Computed properties of Sn3CuAg2 (R-3c)

This crystal was derived from SnCu (P63/mmc) by replacing 66.7% of the Cu by Ag in an ordered pattern.

Method
r2SCAN: meta-GGA DFT (our DFT code), gave the structure
PBEsol: plane-wave DFT (our DFT code), relaxed for itself
PET-MAD-S 1.6: machine-learned potential, relaxed for itself
HSEsol: hybrid DFT (our DFT code), relaxed for itself

Computing times, on virtual CPUs of a shared AMD EPYC server
Method | k-points | One run
r2SCAN (our DFT code) | 5×5×5 | 64 s on 1 CPU
r2SCAN (VASP) | 5×5×5 | not given
PBEsol (our DFT code) | 5×5×5 | 28 s on 1 CPU
r2SCAN-L (VASP) | 5×5×5 | not given
r2SCAN+SOC (our DFT code) | 5×5×5 | 1.7 min on 2 CPUs
HSEsol (our DFT code) | 5×5×5 | 91 s on 8 CPUs
HSE06 (our DFT code) | 5×5×5 | 74 s on 8 CPUs
PET-MAD-S 1.6 | n/a | under 1 s on 1 CPU
One run is the wall time to compute the 12-atom cell from scratch, at fixed geometry with those k-points, plus any analysis of its bands, orbitals and charges, which differs between methods.

HSEsol tends to make a metal's bands too wide and its moments too large, so a GGA is often nearer to measurement. HSEsol is HSE06's screened hybrid on PBEsol in place of PBE. The density of states is a broadened average over interpolated bands, and can be 20% or more from the value at the Fermi level itself.

Properties
Property | Method and value
Formation energy (eV/atom) | r2SCAN gives 0.102, PBEsol gives 0.001, PET-MAD-S 1.6 gives 0.106
Volume per atom (Å³) | r2SCAN gives 21.65, PBEsol gives 21.13, PET-MAD-S 1.6 gives 21.70, HSEsol gives 21.05
Bulk modulus (GPa) | PBEsol gives 81, PET-MAD-S 1.6 gives 70
Density of states within 0.4 eV of E_F (states/eV per atom) | r2SCAN gives 0.35, PBEsol gives 0.37, HSEsol gives 0.31

It has no band gap in r2SCAN. It has none in HSEsol or HSE06 either.

Stability
At 0 K, PBEsol finds no imaginary vibration at the zone centre. In r2SCAN it is unstable against its elements.

Structure
The crystal is trigonal (R-3c). Its primitive cell in POSCAR format:
Sn3CuAg2
1.0
4.3126 0 5.377
-2.1563 3.7348 5.377
-2.1563 -3.7348 5.377
Cu Ag Sn
2 4 6
Direct
0 0 0
0.5 0.5 0.5
0.3349 0.3349 0.3349
0.6651 0.6651 0.6651
0.1651 0.1651 0.1651
0.8349 0.8349 0.8349
0.0921 0.4079 0.75
0.4079 0.75 0.0921
0.75 0.0921 0.4079
0.5921 0.25 0.9079
0.9079 0.5921 0.25
0.25 0.9079 0.5921